Magnetic moments of AgCuV2O6 (Cmcm)

The starting structure is that of AgNbO3 (Cmcm), with Nb replaced by V, and the Ag on one of its sites replaced by Cu.

VASP relaxed the atoms and the lattice in PBE+U, with PBE PAW potentials (O, V_pv, Cu, Ag), a 520 eV cutoff, Gaussian smearing of 0.05 eV, U = 3.25 eV on V d and 4×4×3 k-points along the computed cell's own vectors. r2SCAN was run once at that geometry, with no U, from the same starting spins. The spins are collinear and spin–orbit coupling is left out, so no moment has an orbital part. An atom's moment is the part within a sphere round it, so the atoms' moments needn't add up to the cell's. In a test, such moments on V to Ni lay typically 0.2 to 0.4 μB from measured ordered moments. In a test, a search of spin orders like the one below ended with antiparallel spins for three in four known antiferromagnets, and with parallel ones for seven in eight ferromagnets.

Computing times, on virtual CPUs of a shared Intel Xeon server
Method | k-points | Work | Runs | Total CPU time
PBE+U (VASP) | 4×4×3 | 1 cell of 20 atoms, relaxed | 7 | 6 h
r2SCAN (VASP) | 4×4×3 | 1 cell of 20 atoms, fixed geometry | 1 | 2.9 h
A total includes any relaxation, mostly from another method's geometry, and further runs for band edges, spin states, other properties or references, whose cells and meshes can differ.

A machine-learned potential finds that the relaxed structure, once disturbed, distorts and gains about 74 meV per atom or more. In a metal, r2SCAN tends to overstate moments. The PBE+U formation energy is against the pure elements, each relaxed by the same method but with no U on V. It includes the fitted corrections of Wang et al. (2021) that the Materials Project uses: −0.687 eV for each O and −1.700 eV for each V. In a test on known compounds, such values lay typically 0.05 eV per atom from measured enthalpies, and over 0.18 in one case of ten. It doesn't show whether the crystal is stable against other compounds.

The crystal is orthorhombic, Cmcm (No. 63), with a = 7.411 Å, b = 7.683 Å, c = 7.398 Å. These and the sites are of the conventional cell, and the computed one has 20 atoms.

Element | Site | Position | Spin moment in PBE+U (μB) | Spin moment in r2SCAN (μB)
O | 8e | 0.3241, 0, 0 | −0.15 | 0.13
O | 8f | 0, 0.1933, 0.5321 | −0.14 | 0.09
O | 8g | 0.2154, 0.2457, 1/4 | −0.11 | 0.08
V | 8d | 1/4, 1/4, 0 | 0.66 | −0.52
Cu | 4c | 0, 0.4907, 1/4 | −0.35 | 0.37
Ag | 4c | 0, 0.0072, 1/4 | −0.14 | 0.10

Net spin moment of the 20-atom cell: PBE+U gives 0.00 μB, r2SCAN gives 0.00 μB
Formation energy: PBE+U gives −1.593 eV/atom
Volume: PBE+U gives 10.53 Å³ per atom

In PBE+U the state given has antiparallel spins that cancel, and no gap or one of under 0.1 eV. Its spins started with sizes of 3 μB on V and 1 μB on Cu. The crystal was first relaxed from a start with parallel spins, and two other patterns of signs were then tried at that geometry. The first state is the one given. The nearest other had no atom with a moment of 0.1 μB or more, with a net moment of 0.00 μB for this cell, and lay 29 meV per atom of Cu or V above it. An order that wasn't tried may lie lower. The relaxation kept the symmetry of the atoms and their starting spins. Any distortions of under 0.02 Å were then averaged out.